Relaxed structures: TaNb3Co8

One point defect at a time was put into TaNb3Co8: Co vacancy (site 2 of 4); Co-on-Nb antisite (next to 12 Co, 3 Nb and 1 Ta). The perfect cell has 36 atoms. Its lattice was held, and the atoms relaxed.

TaNb3Co8 (P3m1), spin-polarized, relaxed in r2SCAN+rVV10:
{"group": "P3m1", "cell": {"a": 4.773, "c": 7.852}, "sites": [["Co", "1a", 0, 0, 0.0002], ["Co", "1a", 0, 0, 0.5], ["Co", "3d", 0.1693, 0.3386, 0.7508], ["Co", "3d", 0.3389, 0.1694, 0.2492], ["Nb", "1b", "1/3", "2/3", 0.0602], ["Nb", "1b", "1/3", "2/3", 0.4411], ["Nb", "1c", "2/3", "1/3", 0.559], ["Ta", "1c", "2/3", "1/3", 0.9395]]}

A neutral Co vacancy (site 2 of 4) in TaNb3Co8 (P3m1), 36-atom cell, spin-polarized, relaxed in r2SCAN:
{"group": "P31m", "cell": {"a": 8.292, "c": 7.886}, "sites": [["Co", "1a", 0, 0, 0.5008], ["Co", "2b", "1/3", "2/3", 0.4984], ["Co", "2b", "1/3", "2/3", 0.9993], ["Co", "3c", 0, 0.166, 0.761], ["Co", "3c", 0, 0.8332, 0.2425], ["Co", "6d", 0.1625, 0.6642, 0.2483], ["Co", "6d", 0.1643, 0.4959, 0.7499], ["Nb", "3c", 0, 0.3244, 0.0637], ["Nb", "3c", 0, 0.3342, 0.4406], ["Nb", "3c", 0, 0.671, 0.5597], ["Ta", "3c", 0, 0.6568, 0.9375]]}

A neutral Co vacancy (site 2 of 4) in TaNb3Co8 (P3m1), 36-atom cell, spin-polarized, relaxed in PBEsol:
{"group": "P31m", "cell": {"a": 8.155, "c": 7.654}, "sites": [["Co", "1a", 0, 0, 0.4974], ["Co", "2b", "1/3", "2/3", 0.0032], ["Co", "2b", "1/3", "2/3", 0.5021], ["Co", "3c", 0, 0.1647, 0.7507], ["Co", "3c", 0, 0.8363, 0.2228], ["Co", "6d", 0.1653, 0.4982, 0.756], ["Co", "6d", 0.167, 0.6705, 0.255], ["Nb", "3c", 0, 0.3149, 0.4437], ["Nb", "3c", 0, 0.6489, 0.56], ["Nb", "3c", 0, 0.6816, 0.9297], ["Ta", "3c", 0, 0.3509, 0.0683]]}

A neutral Co vacancy (site 2 of 4) in TaNb3Co8 (P3m1), 36-atom cell, spin-polarized, relaxed in r2SCAN+rVV10:
{"group": "P31m", "cell": {"a": 8.266, "c": 7.852}, "sites": [["Co", "1a", 0, 0, 0.5011], ["Co", "2b", "1/3", "2/3", 0.4981], ["Co", "2b", "1/3", "2/3", 0.999], ["Co", "3c", 0, 0.1658, 0.7623], ["Co", "3c", 0, 0.8334, 0.2419], ["Co", "6d", 0.1623, 0.6642, 0.2479], ["Co", "6d", 0.1643, 0.4956, 0.7499], ["Nb", "3c", 0, 0.323, 0.0643], ["Nb", "3c", 0, 0.3346, 0.441], ["Nb", "3c", 0, 0.6712, 0.559], ["Ta", "3c", 0, 0.6552, 0.9377]]}

A neutral Co-on-Nb antisite (next to 12 Co, 3 Nb and 1 Ta) in TaNb3Co8 (P3m1), 36-atom cell, spin-polarized, relaxed in r2SCAN:
{"group": "P31m", "cell": {"a": 8.292, "c": 7.886}, "sites": [["Co", "1a", 0, 0, 0.5632], ["Co", "3c", 0, 0.1627, 0.2494], ["Co", "3c", 0, 0.3329, 0.5006], ["Co", "3c", 0, 0.3347, 0.0005], ["Co", "3c", 0, 0.5036, 0.7494], ["Co", "6d", 0.1637, 0.8324, 0.7499], ["Co", "6d", 0.1681, 0.5042, 0.2505], ["Nb", "2b", "1/3", "2/3", 0.5559], ["Nb", "3c", 0, 0.6699, 0.0618], ["Nb", "3c", 0, 0.684, 0.4457], ["Ta", "1a", 0, 0, 0.9199], ["Ta", "2b", "1/3", "2/3", 0.9402]]}

A neutral Co-on-Nb antisite (next to 12 Co, 3 Nb and 1 Ta) in TaNb3Co8 (P3m1), 36-atom cell, spin-polarized, relaxed in PBEsol:
{"group": "P31m", "cell": {"a": 8.155, "c": 7.654}, "sites": [["Co", "1a", 0, 0, 0.4345], ["Co", "3c", 0, 0.4986, 0.2475], ["Co", "3c", 0, 0.665, 0.4996], ["Co", "3c", 0, 0.6687, 0.9988], ["Co", "3c", 0, 0.8365, 0.7519], ["Co", "6d", 0.1654, 0.3344, 0.25], ["Co", "6d", 0.1684, 0.6656, 0.7501], ["Nb", "2b", "1/3", "2/3", 0.4435], ["Nb", "3c", 0, 0.3107, 0.5556], ["Nb", "3c", 0, 0.3351, 0.9296], ["Ta", "1a", 0, 0, 0.0888], ["Ta", "2b", "1/3", "2/3", 0.0701]]}

A neutral Co-on-Nb antisite (next to 12 Co, 3 Nb and 1 Ta) in TaNb3Co8 (P3m1), 36-atom cell, spin-polarized, relaxed in r2SCAN+rVV10:
{"group": "P31m", "cell": {"a": 8.266, "c": 7.852}, "sites": [["Co", "1a", 0, 0, 0.5638], ["Co", "3c", 0, 0.1627, 0.2496], ["Co", "3c", 0, 0.3329, 0.5004], ["Co", "3c", 0, 0.3348, 0.0003], ["Co", "3c", 0, 0.5038, 0.7494], ["Co", "6d", 0.1638, 0.8324, 0.7499], ["Co", "6d", 0.1682, 0.5042, 0.2503], ["Nb", "2b", "1/3", "2/3", 0.5558], ["Nb", "3c", 0, 0.67, 0.0621], ["Nb", "3c", 0, 0.6842, 0.4457], ["Ta", "1a", 0, 0, 0.9198], ["Ta", "2b", "1/3", "2/3", 0.9403]]}
